Relaxed structures: Ca5PdAu4

Films of Ca5PdAu4 with (110) faces were cut to different thicknesses. Each has the bulk's composition, and bare surfaces. The in-plane lattice was held at the bulk's, and all atoms relaxed.

The (110) surface of Ca5PdAu4 (P4/mmm), 5.0 Å film, relaxed in r2SCAN:
20
Lattice="17.9427 0 0 0 5.0642 0 0 0 15.5067" pbc="T T F"
Ca 0 2.532 6.347
Ca 3.643 2.532 6.381
Ca 7.257 2.532 6.357
Ca 10.686 2.532 6.357
Ca 14.3 2.532 6.381
Au 1.795 0 6.823
Au 5.459 0 6.81
Au 12.483 0 6.81
Au 16.148 0 6.823
Pd 8.971 0 6.902
Pd 8.971 2.532 8.605
Au 1.795 2.532 8.683
Au 5.459 2.532 8.696
Au 12.483 2.532 8.696
Au 16.148 2.532 8.683
Ca 3.643 0 9.126
Ca 14.3 0 9.126
Ca 0 0 9.16
Ca 7.257 0 9.15
Ca 10.686 0 9.15

The (110) surface of Ca5PdAu4 (P4/mmm), 5.0 Å film, relaxed in PBEsol:
20
Lattice="17.7575 0 0 0 5.013 0 0 0 15.5067" pbc="T T F"
Ca 0 2.507 6.338
Ca 7.186 2.507 6.348
Ca 10.572 2.507 6.348
Ca 3.61 2.507 6.381
Ca 14.148 2.507 6.381
Au 5.417 0 6.841
Au 12.34 0 6.841
Au 1.772 0 6.856
Pd 8.879 0 6.922
Au 15.986 0 6.856
Pd 8.879 2.507 8.584
Au 1.772 2.507 8.651
Au 5.417 2.507 8.666
Au 12.34 2.507 8.666
Au 15.986 2.507 8.651
Ca 3.61 0 9.125
Ca 14.148 0 9.125
Ca 0 0 9.169
Ca 7.186 0 9.158
Ca 10.572 0 9.158

The (110) surface of Ca5PdAu4 (P4/mmm), 7.5 Å film, relaxed in r2SCAN:
30
Lattice="17.9427 0 0 0 5.0642 0 0 0 18.0133" pbc="T T F"
Ca 0 2.532 6.471
Ca 3.65 2.532 6.493
Ca 7.261 2.532 6.468
Ca 10.681 2.532 6.468
Ca 14.292 2.532 6.493
Au 5.486 0 6.644
Au 12.457 0 6.644
Au 1.817 0 6.671
Pd 8.971 0 6.678
Au 16.126 0 6.671
Ca 0 0 9.007
Ca 3.663 0 9.007
Ca 7.287 0 9.007
Ca 10.655 0 9.007
Ca 14.279 0 9.007
Au 1.809 2.532 9.007
Au 5.477 2.532 9.007
Pd 8.971 2.532 9.007
Au 12.465 2.532 9.007
Au 16.133 2.532 9.007
Au 1.817 0 11.342
Pd 8.971 0 11.335
Au 16.126 0 11.342
Au 5.486 0 11.369
Au 12.457 0 11.369
Ca 0 2.532 11.542
Ca 3.65 2.532 11.52
Ca 7.261 2.532 11.545
Ca 10.681 2.532 11.545
Ca 14.292 2.532 11.52

The (110) surface of Ca5PdAu4 (P4/mmm), 7.5 Å film, relaxed in PBEsol:
30
Lattice="17.7575 0 0 0 5.013 0 0 0 18.0133" pbc="T T F"
Ca 0 2.507 6.486
Ca 3.617 2.507 6.511
Ca 7.19 2.507 6.483
Ca 10.568 2.507 6.483
Ca 14.141 2.507 6.511
Au 1.801 0 6.705
Au 5.437 0 6.676
Pd 8.879 0 6.697
Au 12.321 0 6.676
Au 15.956 0 6.705
Ca 0 0 9.007
Ca 3.631 0 9.007
Ca 7.218 0 9.007
Ca 10.54 0 9.007
Ca 14.127 0 9.007
Au 1.794 2.507 9.007
Au 5.426 2.507 9.007
Pd 8.879 2.507 9.007
Au 12.331 2.507 9.007
Au 15.963 2.507 9.007
Au 1.801 0 11.308
Au 5.437 0 11.338
Pd 8.879 0 11.316
Au 12.321 0 11.338
Au 15.956 0 11.308
Ca 0 2.507 11.528
Ca 3.617 2.507 11.503
Ca 7.19 2.507 11.53
Ca 10.568 2.507 11.53
Ca 14.141 2.507 11.503

The (110) surface of Ca5PdAu4 (P4/mmm), 10.0 Å film, relaxed in r2SCAN:
40
Lattice="17.9427 0 0 0 5.0642 0 0 0 20.52" pbc="T T F"
Ca 0 2.532 6.321
Ca 3.63 2.532 6.37
Ca 7.251 2.532 6.398
Ca 10.692 2.532 6.398
Ca 14.312 2.532 6.37
Au 1.8 0 6.695
Au 5.461 0 6.726
Au 12.482 0 6.726
Au 16.143 0 6.695
Pd 8.971 0 6.801
Au 1.79 2.532 8.765
Au 5.43 2.532 8.813
Pd 8.971 2.532 8.779
Au 12.513 2.532 8.813
Au 16.153 2.532 8.765
Ca 0 0 9.07
Ca 3.612 0 9.075
Ca 7.258 0 9.099
Ca 10.685 0 9.099
Ca 14.331 0 9.075
Ca 0 2.532 11.45
Ca 3.612 2.532 11.445
Ca 7.258 2.532 11.421
Ca 10.685 2.532 11.421
Ca 14.331 2.532 11.445
Au 5.43 0 11.707
Pd 8.971 0 11.741
Au 12.513 0 11.707
Au 1.79 0 11.755
Au 16.153 0 11.755
Pd 8.971 2.532 13.719
Au 1.8 2.532 13.825
Au 5.461 2.532 13.794
Au 12.482 2.532 13.794
Au 16.143 2.532 13.825
Ca 7.251 0 14.122
Ca 10.692 0 14.122
Ca 0 0 14.199
Ca 3.63 0 14.15
Ca 14.312 0 14.15

The (110) surface of Ca5PdAu4 (P4/mmm), 10.0 Å film, relaxed in PBEsol:
40
Lattice="17.7575 0 0 0 5.013 0 0 0 20.52" pbc="T T F"
Ca 0 2.507 6.333
Ca 3.594 2.507 6.384
Ca 7.176 2.507 6.412
Ca 10.582 2.507 6.412
Ca 14.163 2.507 6.384
Au 1.777 0 6.75
Au 5.41 0 6.784
Pd 8.879 0 6.846
Au 12.348 0 6.784
Au 15.98 0 6.75
Au 1.769 2.507 8.747
Au 15.989 2.507 8.747
Au 5.375 2.507 8.796
Pd 8.879 2.507 8.763
Au 12.383 2.507 8.796
Ca 0 0 9.093
Ca 3.574 0 9.096
Ca 7.185 0 9.122
Ca 10.573 0 9.122
Ca 14.184 0 9.096
Ca 0 2.507 11.427
Ca 3.574 2.507 11.424
Ca 7.185 2.507 11.398
Ca 10.573 2.507 11.398
Ca 14.184 2.507 11.424
Au 5.375 0 11.724
Au 12.383 0 11.724
Au 1.769 0 11.773
Pd 8.879 0 11.757
Au 15.989 0 11.773
Au 5.41 2.507 13.736
Pd 8.879 2.507 13.674
Au 12.348 2.507 13.736
Au 1.777 2.507 13.77
Au 15.98 2.507 13.77
Ca 3.594 0 14.136
Ca 7.176 0 14.108
Ca 10.582 0 14.108
Ca 14.163 0 14.136
Ca 0 0 14.187
